Ga4B2As5Sb (P3m1)

This crystal was derived from Ga4Al2As5Sb (P3m1; itself made from GaAs by substitution) by replacing Al by B.

The geometry is from r2SCAN (our DFT code, 500 eV cutoff) under symmetry constraints. Single-point runs followed with the hybrid HSE06 (our DFT code). Values from PBEsol (our DFT code) follow a separate relaxation.

Computing times, on virtual CPUs of a shared AMD EPYC server
Method | k-points | One run
r2SCAN (our DFT code) | 8×8×2 | 76 s on 1 CPU
PBEsol (our DFT code) | 8×8×2 | 41 s on 1 CPU
SCAN (GPAW) | 8×8×2 | not given
PBE0 (VASP) | 4×4×1 | not given
HSE06 (our DFT code) | 4×4×1 | 77 s on 1 CPU
HSE06 (VASP) | 4×4×1 | not given
One run is the wall time to compute the 12-atom cell from scratch, at fixed geometry with those k-points, plus any analysis of its bands, orbitals and charges, which differs between methods.

Spin-orbit coupling is left out of the properties listed below, though the crystal holds Sb. The hardness isn't simulated, but is estimated as 0.151 times the shear modulus, by Teter's empirical rule. In tests on known covalent crystals, that was typically within 20% of the measured hardness, and at times 50% off. It leaves out the hardening of real samples by alloying, dopants and other defects.

Trigonal, P3m1 (No. 156), with a = 3.842 Å, c = 19.185 Å
B 1b (1/3, 2/3, 0.3394), 1c (2/3, 1/3, 0.4983)
Ga 1c (2/3, 1/3, 0.1778), 1b (1/3, 2/3, 0.6558), 1b (1/3, 2/3, 0.0037), 1c (2/3, 1/3, 0.8296)
As 1b (1/3, 2/3, 0.1309), 1c (2/3, 1/3, 0.3060), 1c (2/3, 1/3, 0.6079), 1b (1/3, 2/3, 0.7827), 1c (2/3, 1/3, 0.9568)
Sb 1b (1/3, 2/3, 0.4592)

Property | r2SCAN | HSE06 | PBEsol
Band gap (eV) | 0.00 | 0.37 | 0.00
Formation energy (eV/atom) | −0.137 | n/a | −0.025
Volume per atom (Å³) | 20.44 | n/a | 20.24
Bulk modulus (GPa) | n/a | n/a | 80
Vickers hardness estimate (GPa) | n/a | n/a | 7.7

It has no band gap in r2SCAN. PBE0 typically makes a semiconductor's gap 0.5 eV too wide. The hybrid PBE0 in the program VASP disagrees on the band gap, giving 1.13 eV.

At 0 K, r2SCAN finds no imaginary vibration at the zone centre.